Relaxed structures: Si2CGe

In Si2CGe, one Ge atom in 8 was replaced by P, As or Sb. All runs used one cell of 32 atoms, in which the atoms and the lattice relaxed.

Si2CGe (I-42d), relaxed in r2SCAN (VASP):
{"group": "I-42d", "cell": {"a": 4.974, "c": 9.634}, "sites": [["C", "4b", 0, 0, 0.5], ["Ge", "4a", 0, 0, 0], ["Si", "8d", 0.18, 0.25, 0.625]]}

Si2CGe (I-42d), relaxed in PBE (GPAW):
{"group": "I-42d", "cell": {"a": 5.024, "c": 9.69}, "sites": [["C", "4b", 0, 0, 0.5], ["Ge", "4a", 0, 0, 0], ["Si", "8d", 0.1773, 0.25, 0.625]]}

P substituting for Ge in Si2CGe (I-42d), 1 in 8, relaxed in r2SCAN (VASP):
{"group": "I-4", "cell": {"a": 7.038, "c": 19.016}, "sites": [["C", "4e", 0, 0, 0.2504], ["C", "4f", 0, 0.5, 0.0021], ["C", "8g", 0.2465, 0.7465, 0.8736], ["Ge", "2a", 0, 0, 0], ["Ge", "2b", 0, 0, 0.5], ["Ge", "2c", 0, 0.5, 0.25], ["Ge", "8g", 0.2481, 0.7504, 0.6253], ["P", "2d", 0, 0.5, 0.75], ["Si", "8g", 0.033, 0.7835, 0.8115], ["Si", "8g", 0.0353, 0.2869, 0.5617], ["Si", "8g", 0.0361, 0.7853, 0.3126], ["Si", "8g", 0.0366, 0.2824, 0.0639]]}

P substituting for Ge in Si2CGe (I-42d), 1 in 8, relaxed in PBEsol (VASP):
{"group": "I-4", "cell": {"a": 7.039, "c": 18.912}, "sites": [["C", "4e", 0, 0, 0.2504], ["C", "4f", 0, 0.5, 0.0024], ["C", "8g", 0.2462, 0.7463, 0.8736], ["Ge", "2a", 0, 0, 0], ["Ge", "2b", 0, 0, 0.5], ["Ge", "2c", 0, 0.5, 0.25], ["Ge", "8g", 0.2479, 0.7506, 0.6251], ["P", "2d", 0, 0.5, 0.75], ["Si", "8g", 0.0337, 0.7842, 0.8115], ["Si", "8g", 0.0367, 0.2882, 0.5615], ["Si", "8g", 0.0373, 0.7865, 0.3126], ["Si", "8g", 0.038, 0.2834, 0.064]]}

P substituting for Ge in Si2CGe (I-42d), 1 in 8, relaxed in PBE (GPAW):
{"group": "I-4", "cell": {"a": 7.109, "c": 19.113}, "sites": [["C", "4e", 0, 0, 0.2505], ["C", "4f", 0, 0.5, 0.0023], ["C", "8g", 0.2461, 0.7462, 0.8735], ["Ge", "2a", 0, 0, 0], ["Ge", "2b", 0, 0, 0.5], ["Ge", "2c", 0, 0.5, 0.25], ["Ge", "8g", 0.248, 0.7506, 0.6251], ["P", "2d", 0, 0.5, 0.75], ["Si", "8g", 0.0338, 0.7841, 0.8113], ["Si", "8g", 0.0368, 0.2884, 0.5616], ["Si", "8g", 0.0375, 0.7867, 0.3126], ["Si", "8g", 0.0382, 0.2835, 0.0641]]}

P substituting for Ge in Si2CGe (I-42d), 1 in 8, relaxed in LDA (CP2K):
{"group": "I-4", "cell": {"a": 6.972, "c": 18.789}, "sites": [["C", "4e", 0, 0, 0.2504], ["C", "4f", 0, 0.5, 0.0022], ["C", "8g", 0.2465, 0.7465, 0.8737], ["Ge", "2a", 0, 0, 0], ["Ge", "2b", 0, 0, 0.5], ["Ge", "2c", 0, 0.5, 0.25], ["Ge", "8g", 0.248, 0.7506, 0.6251], ["P", "2d", 0, 0.5, 0.75], ["Si", "8g", 0.0333, 0.7843, 0.8117], ["Si", "8g", 0.0359, 0.2874, 0.5616], ["Si", "8g", 0.0367, 0.7858, 0.3126], ["Si", "8g", 0.0372, 0.283, 0.0639]]}

As substituting for Ge in Si2CGe (I-42d), 1 in 8, relaxed in r2SCAN (VASP):
{"group": "I-4", "cell": {"a": 7.058, "c": 19.07}, "sites": [["As", "2d", 0, 0.5, 0.75], ["C", "4e", 0, 0, 0.2504], ["C", "4f", 0, 0.5, 0.001], ["C", "8g", 0.2482, 0.7485, 0.8743], ["Ge", "2a", 0, 0, 0], ["Ge", "2b", 0, 0, 0.5], ["Ge", "2c", 0, 0.5, 0.25], ["Ge", "8g", 0.2486, 0.2489, 0.3753], ["Si", "8g", 0.0334, 0.7904, 0.8137], ["Si", "8g", 0.0358, 0.2862, 0.562], ["Si", "8g", 0.0359, 0.785, 0.3125], ["Si", "8g", 0.036, 0.2841, 0.0629]]}

As substituting for Ge in Si2CGe (I-42d), 1 in 8, relaxed in PBEsol (VASP):
{"group": "I-4", "cell": {"a": 7.06, "c": 18.962}, "sites": [["As", "2d", 0, 0.5, 0.75], ["C", "4e", 0, 0, 0.2505], ["C", "4f", 0, 0.5, 0.0011], ["C", "8g", 0.2481, 0.7483, 0.8743], ["Ge", "2a", 0, 0, 0], ["Ge", "2b", 0, 0, 0.5], ["Ge", "2c", 0, 0.5, 0.25], ["Ge", "8g", 0.2483, 0.2488, 0.3755], ["Si", "8g", 0.0342, 0.7916, 0.8138], ["Si", "8g", 0.0371, 0.2875, 0.5619], ["Si", "8g", 0.0371, 0.7861, 0.3125], ["Si", "8g", 0.0374, 0.2851, 0.063]]}

As substituting for Ge in Si2CGe (I-42d), 1 in 8, relaxed in PBE (GPAW):
{"group": "I-4", "cell": {"a": 7.131, "c": 19.166}, "sites": [["As", "2d", 0, 0.5, 0.75], ["C", "4e", 0, 0, 0.2505], ["C", "4f", 0, 0.5, 0.0011], ["C", "8g", 0.248, 0.7483, 0.8742], ["Ge", "2a", 0, 0, 0], ["Ge", "2b", 0, 0, 0.5], ["Ge", "2c", 0, 0.5, 0.25], ["Ge", "8g", 0.2484, 0.2488, 0.3755], ["Si", "8g", 0.0344, 0.7915, 0.8136], ["Si", "8g", 0.0372, 0.2877, 0.5619], ["Si", "8g", 0.0374, 0.7863, 0.3126], ["Si", "8g", 0.0376, 0.2852, 0.063]]}

As substituting for Ge in Si2CGe (I-42d), 1 in 8, relaxed in LDA (CP2K):
{"group": "I-4", "cell": {"a": 6.992, "c": 18.836}, "sites": [["As", "2d", 0, 0.5, 0.75], ["C", "4e", 0, 0, 0.2504], ["C", "4f", 0, 0.5, 0.0009], ["C", "8g", 0.2483, 0.7486, 0.8743], ["Ge", "2a", 0, 0, 0], ["Ge", "2b", 0, 0, 0.5], ["Ge", "2c", 0, 0.5, 0.25], ["Ge", "8g", 0.2484, 0.2486, 0.3754], ["Si", "8g", 0.0338, 0.7913, 0.8139], ["Si", "8g", 0.0364, 0.2847, 0.0629], ["Si", "8g", 0.0365, 0.7854, 0.3125], ["Si", "8g", 0.0365, 0.2867, 0.5619]]}

Sb substituting for Ge in Si2CGe (I-42d), 1 in 8, relaxed in r2SCAN (VASP):
{"group": "I-4", "cell": {"a": 7.106, "c": 19.137}, "sites": [["C", "4e", 0, 0, 0.2506], ["C", "4f", 0, 0.5, 0.501], ["C", "8g", 0.2477, 0.7479, 0.3757], ["Ge", "2a", 0, 0, 0], ["Ge", "2b", 0, 0, 0.5], ["Ge", "2c", 0, 0.5, 0.25], ["Ge", "8g", 0.2476, 0.2504, 0.3762], ["Sb", "2d", 0, 0.5, 0.75], ["Si", "8g", 0.0348, 0.287, 0.0612], ["Si", "8g", 0.0352, 0.7842, 0.3125], ["Si", "8g", 0.036, 0.8023, 0.8173], ["Si", "8g", 0.0363, 0.2851, 0.5626]]}

Sb substituting for Ge in Si2CGe (I-42d), 1 in 8, relaxed in PBEsol (VASP):
{"group": "I-4", "cell": {"a": 7.11, "c": 18.994}, "sites": [["C", "4e", 0, 0, 0.2508], ["C", "4f", 0, 0.5, 0.5012], ["C", "8g", 0.2476, 0.7481, 0.3758], ["Ge", "2a", 0, 0, 0], ["Ge", "2b", 0, 0, 0.5], ["Ge", "2c", 0, 0.5, 0.25], ["Ge", "8g", 0.2472, 0.2505, 0.3762], ["Sb", "2d", 0, 0.5, 0.75], ["Si", "8g", 0.0361, 0.2883, 0.0612], ["Si", "8g", 0.0366, 0.7853, 0.3125], ["Si", "8g", 0.0367, 0.8039, 0.8176], ["Si", "8g", 0.0374, 0.2863, 0.5627]]}

Sb substituting for Ge in Si2CGe (I-42d), 1 in 8, relaxed in PBE (GPAW):
{"group": "I-4", "cell": {"a": 7.178, "c": 19.202}, "sites": [["C", "4e", 0, 0, 0.2507], ["C", "4f", 0, 0.5, 0.501], ["C", "8g", 0.248, 0.7482, 0.3757], ["Ge", "2a", 0, 0, 0], ["Ge", "2b", 0, 0, 0.5], ["Ge", "2c", 0, 0.5, 0.25], ["Ge", "8g", 0.2473, 0.2504, 0.3763], ["Sb", "2d", 0, 0.5, 0.75], ["Si", "8g", 0.0364, 0.2882, 0.0613], ["Si", "8g", 0.0368, 0.803, 0.8172], ["Si", "8g", 0.0368, 0.7855, 0.3125], ["Si", "8g", 0.0377, 0.2866, 0.5626]]}

Sb substituting for Ge in Si2CGe (I-42d), 1 in 8, relaxed in LDA (CP2K):
{"group": "I-4", "cell": {"a": 7.04, "c": 18.877}, "sites": [["C", "4e", 0, 0, 0.2506], ["C", "4f", 0, 0.5, 0.5011], ["C", "8g", 0.2478, 0.748, 0.3757], ["Ge", "2a", 0, 0, 0], ["Ge", "2b", 0, 0, 0.5], ["Ge", "2c", 0, 0.5, 0.25], ["Ge", "8g", 0.2473, 0.2504, 0.3764], ["Sb", "2d", 0, 0.5, 0.75], ["Si", "8g", 0.0355, 0.2877, 0.0612], ["Si", "8g", 0.0357, 0.7847, 0.3125], ["Si", "8g", 0.0361, 0.8027, 0.8175], ["Si", "8g", 0.0369, 0.2856, 0.5626]]}
